Trigonal Ni7Zn3Ga4 from first principles

The starting structure is that of Pd7Zn3Ga4 (R3), with Pd replaced by Ni.

VASP relaxed the atoms and the lattice in PBE, with PBE PAW potentials (Ni_pv, Zn, Ga_d), a 520 eV cutoff, Gaussian smearing of 0.1 eV and 6×6×6 k-points along the computed cell's own vectors. The spins are collinear and spin–orbit coupling is left out, so no moment has an orbital part. An atom's moment is the part within a sphere round it, so the atoms' moments needn't add up to the cell's.

Computing times, on virtual CPUs of a shared Intel Xeon server
Method | k-points | Work | Runs | Total CPU time
PBE (VASP) | 6×6×6 | 1 cell of 14 atoms, relaxed | 5 | 5 h
A total includes any relaxation, mostly from another method's geometry, and further runs for band edges, spin states, other properties or references, whose cells and meshes can differ.

The PBE formation energy is against the pure elements, each relaxed by the same method, and has no fitted corrections. In a test on known compounds, such values lay typically 0.05 eV per atom from measured enthalpies, and over 0.18 in one case of ten. It doesn't show whether the crystal is stable against other compounds.

The crystal is trigonal, R3 (No. 146, hexagonal axes), with a = 10.957 Å, c = 5.014 Å. These and the sites are of the conventional cell, and the computed one has 14 atoms.

Element | Site | Position | Spin moment in PBE (μB)
Ni | 9b | 0.2205, 0.0322, 0.1501 | 0.00
Ni | 9b | 0.4351, 0.3015, 0.1789 | 0.00
Ni | 3a | 0, 0, 0.4861 | 0.00
Zn | 9b | 0.1271, 0.4340, 0.3205 | 0.00
Ga | 9b | 0.1059, 0.6360, 0.0106 | 0.00
Ga | 3a | 0, 0, 0.9726 | 0.00

Net spin moment of the 14-atom cell: PBE gives 0.00 μB
Formation energy: PBE gives −0.304 eV/atom
Volume: PBE gives 12.41 Å³ per atom

In PBE the state given has no atom with a moment of 0.1 μB or more, and no gap or one of under 0.1 eV. Its spins started with sizes of 1.5 μB on Ni. The crystal was first relaxed from a start with parallel spins, and two other patterns of signs were then tried at that geometry. Both ended with much the same moments as the first. An order that wasn't tried may lie lower. The relaxation kept the symmetry of the atoms and their starting spins. Any distortions of under 0.02 Å were then averaged out.